Relaxed structures: Cd7S3SeTe3

In Cd7S3SeTe3, every Cd atom was replaced by Mg, Zn or Hg. Each began in the structure of Cd7S3SeTe3, and the atoms and the lattice relaxed within its symmetry.

Cd7S3SeTe3 (R3m), relaxed in HSE06:
{"group": "R3m", "cell": {"a": 4.388, "c": 75.528}, "sites": [["Cd", "3a", 0, 0, 0.0027], ["Cd", "3a", 0, 0, 0.1413], ["Cd", "3a", 0, 0, 0.2928], ["Cd", "3a", 0, 0, 0.4221], ["Cd", "3a", 0, 0, 0.5735], ["Cd", "3a", 0, 0, 0.7125], ["Cd", "3a", 0, 0, 0.8545], ["S", "3a", 0, 0, 0.3885], ["S", "3a", 0, 0, 0.6787], ["S", "3a", 0, 0, 0.9689], ["Se", "3a", 0, 0, 0.8194], ["Te", "3a", 0, 0, 0.1038], ["Te", "3a", 0, 0, 0.2552], ["Te", "3a", 0, 0, 0.5362]]}

Mg7S3SeTe3 (R3m), relaxed in PBEsol:
{"group": "R3m", "cell": {"a": 4.248, "c": 73.53}, "sites": [["Mg", "3a", 0, 0, 0.1462], ["Mg", "3a", 0, 0, 0.288], ["Mg", "3a", 0, 0, 0.426], ["Mg", "3a", 0, 0, 0.5791], ["Mg", "3a", 0, 0, 0.7059], ["Mg", "3a", 0, 0, 0.8589], ["Mg", "3a", 0, 0, 0.997], ["S", "3a", 0, 0, 0.0302], ["S", "3a", 0, 0, 0.3212], ["S", "3a", 0, 0, 0.6123], ["Se", "3a", 0, 0, 0.1811], ["Te", "3a", 0, 0, 0.4637], ["Te", "3a", 0, 0, 0.7437], ["Te", "3a", 0, 0, 0.8967]]}

Mg7S3SeTe3 (R3m), relaxed in HSE06:
{"group": "R3m", "cell": {"a": 4.263, "c": 73.739}, "sites": [["Mg", "3a", 0, 0, 0.1461], ["Mg", "3a", 0, 0, 0.288], ["Mg", "3a", 0, 0, 0.4261], ["Mg", "3a", 0, 0, 0.579], ["Mg", "3a", 0, 0, 0.7061], ["Mg", "3a", 0, 0, 0.8588], ["Mg", "3a", 0, 0, 0.9971], ["S", "3a", 0, 0, 0.0302], ["S", "3a", 0, 0, 0.3211], ["S", "3a", 0, 0, 0.6121], ["Se", "3a", 0, 0, 0.181], ["Te", "3a", 0, 0, 0.4638], ["Te", "3a", 0, 0, 0.7439], ["Te", "3a", 0, 0, 0.8966]]}

Zn7S3SeTe3 (R3m), relaxed in r2SCAN:
{"group": "R3m", "cell": {"a": 4.067, "c": 69.662}, "sites": [["S", "3a", 0, 0, 0.3885], ["S", "3a", 0, 0, 0.6788], ["S", "3a", 0, 0, 0.9692], ["Se", "3a", 0, 0, 0.8194], ["Te", "3a", 0, 0, 0.1035], ["Te", "3a", 0, 0, 0.2551], ["Te", "3a", 0, 0, 0.536], ["Zn", "3a", 0, 0, 0.0027], ["Zn", "3a", 0, 0, 0.1414], ["Zn", "3a", 0, 0, 0.293], ["Zn", "3a", 0, 0, 0.4218], ["Zn", "3a", 0, 0, 0.5735], ["Zn", "3a", 0, 0, 0.7124], ["Zn", "3a", 0, 0, 0.8544]]}

Zn7S3SeTe3 (R3m), relaxed in PBEsol:
{"group": "R3m", "cell": {"a": 4.037, "c": 69.242}, "sites": [["S", "3a", 0, 0, 0.3884], ["S", "3a", 0, 0, 0.6788], ["S", "3a", 0, 0, 0.9692], ["Se", "3a", 0, 0, 0.8194], ["Te", "3a", 0, 0, 0.1036], ["Te", "3a", 0, 0, 0.2552], ["Te", "3a", 0, 0, 0.5361], ["Zn", "3a", 0, 0, 0.0028], ["Zn", "3a", 0, 0, 0.1413], ["Zn", "3a", 0, 0, 0.2931], ["Zn", "3a", 0, 0, 0.4217], ["Zn", "3a", 0, 0, 0.5736], ["Zn", "3a", 0, 0, 0.7124], ["Zn", "3a", 0, 0, 0.8544]]}

Zn7S3SeTe3 (R3m), relaxed in HSE06:
{"group": "R3m", "cell": {"a": 4.088, "c": 70.12}, "sites": [["S", "3a", 0, 0, 0.0309], ["S", "3a", 0, 0, 0.3211], ["S", "3a", 0, 0, 0.6114], ["Se", "3a", 0, 0, 0.1806], ["Te", "3a", 0, 0, 0.464], ["Te", "3a", 0, 0, 0.7449], ["Te", "3a", 0, 0, 0.8964], ["Zn", "3a", 0, 0, 0.1456], ["Zn", "3a", 0, 0, 0.2876], ["Zn", "3a", 0, 0, 0.4265], ["Zn", "3a", 0, 0, 0.5781], ["Zn", "3a", 0, 0, 0.7071], ["Zn", "3a", 0, 0, 0.8586], ["Zn", "3a", 0, 0, 0.9973]]}

Hg7S3SeTe3 (R3m), relaxed in PBEsol:
{"group": "R3m", "cell": {"a": 4.368, "c": 75.236}, "sites": [["Hg", "3a", 0, 0, 0.0028], ["Hg", "3a", 0, 0, 0.1411], ["Hg", "3a", 0, 0, 0.2927], ["Hg", "3a", 0, 0, 0.4221], ["Hg", "3a", 0, 0, 0.5733], ["Hg", "3a", 0, 0, 0.7126], ["Hg", "3a", 0, 0, 0.8545], ["S", "3a", 0, 0, 0.3886], ["S", "3a", 0, 0, 0.6786], ["S", "3a", 0, 0, 0.9686], ["Se", "3a", 0, 0, 0.8197], ["Te", "3a", 0, 0, 0.104], ["Te", "3a", 0, 0, 0.2551], ["Te", "3a", 0, 0, 0.5364]]}

Hg7S3SeTe3 (R3m), relaxed in HSE06:
{"group": "R3m", "cell": {"a": 4.409, "c": 75.722}, "sites": [["Hg", "3a", 0, 0, 0.1454], ["Hg", "3a", 0, 0, 0.2874], ["Hg", "3a", 0, 0, 0.4268], ["Hg", "3a", 0, 0, 0.5775], ["Hg", "3a", 0, 0, 0.7077], ["Hg", "3a", 0, 0, 0.8588], ["Hg", "3a", 0, 0, 0.9974], ["S", "3a", 0, 0, 0.0314], ["S", "3a", 0, 0, 0.3213], ["S", "3a", 0, 0, 0.6111], ["Se", "3a", 0, 0, 0.1803], ["Te", "3a", 0, 0, 0.4637], ["Te", "3a", 0, 0, 0.7452], ["Te", "3a", 0, 0, 0.896]]}

Hg7S3SeTe3 (R3m), held on the lattice of Cd7S3SeTe3, relaxed in r2SCAN:
{"group": "R3m", "cell": {"a": 4.385, "c": 75.363}, "sites": [["Hg", "3a", 0, 0, 0.0029], ["Hg", "3a", 0, 0, 0.141], ["Hg", "3a", 0, 0, 0.2928], ["Hg", "3a", 0, 0, 0.422], ["Hg", "3a", 0, 0, 0.5733], ["Hg", "3a", 0, 0, 0.7126], ["Hg", "3a", 0, 0, 0.8545], ["S", "3a", 0, 0, 0.3884], ["S", "3a", 0, 0, 0.6785], ["S", "3a", 0, 0, 0.9687], ["Se", "3a", 0, 0, 0.8196], ["Te", "3a", 0, 0, 0.1039], ["Te", "3a", 0, 0, 0.2552], ["Te", "3a", 0, 0, 0.5364]]}

Hg7S3SeTe3 (R3m), held on the lattice of Cd7S3SeTe3, relaxed in PBEsol:
{"group": "R3m", "cell": {"a": 4.34, "c": 74.723}, "sites": [["Hg", "3a", 0, 0, 0.0029], ["Hg", "3a", 0, 0, 0.141], ["Hg", "3a", 0, 0, 0.2929], ["Hg", "3a", 0, 0, 0.4219], ["Hg", "3a", 0, 0, 0.5733], ["Hg", "3a", 0, 0, 0.7127], ["Hg", "3a", 0, 0, 0.8544], ["S", "3a", 0, 0, 0.3884], ["S", "3a", 0, 0, 0.6785], ["S", "3a", 0, 0, 0.9687], ["Se", "3a", 0, 0, 0.8196], ["Te", "3a", 0, 0, 0.1039], ["Te", "3a", 0, 0, 0.2553], ["Te", "3a", 0, 0, 0.5365]]}

Hg7S3SeTe3 (R3m), held on the lattice of Cd7S3SeTe3, relaxed in HSE06:
{"group": "R3m", "cell": {"a": 4.388, "c": 75.531}, "sites": [["Hg", "3a", 0, 0, 0.0026], ["Hg", "3a", 0, 0, 0.1412], ["Hg", "3a", 0, 0, 0.2923], ["Hg", "3a", 0, 0, 0.4224], ["Hg", "3a", 0, 0, 0.5732], ["Hg", "3a", 0, 0, 0.7126], ["Hg", "3a", 0, 0, 0.8546], ["S", "3a", 0, 0, 0.3888], ["S", "3a", 0, 0, 0.6787], ["S", "3a", 0, 0, 0.9686], ["Se", "3a", 0, 0, 0.8197], ["Te", "3a", 0, 0, 0.104], ["Te", "3a", 0, 0, 0.2549], ["Te", "3a", 0, 0, 0.5363]]}
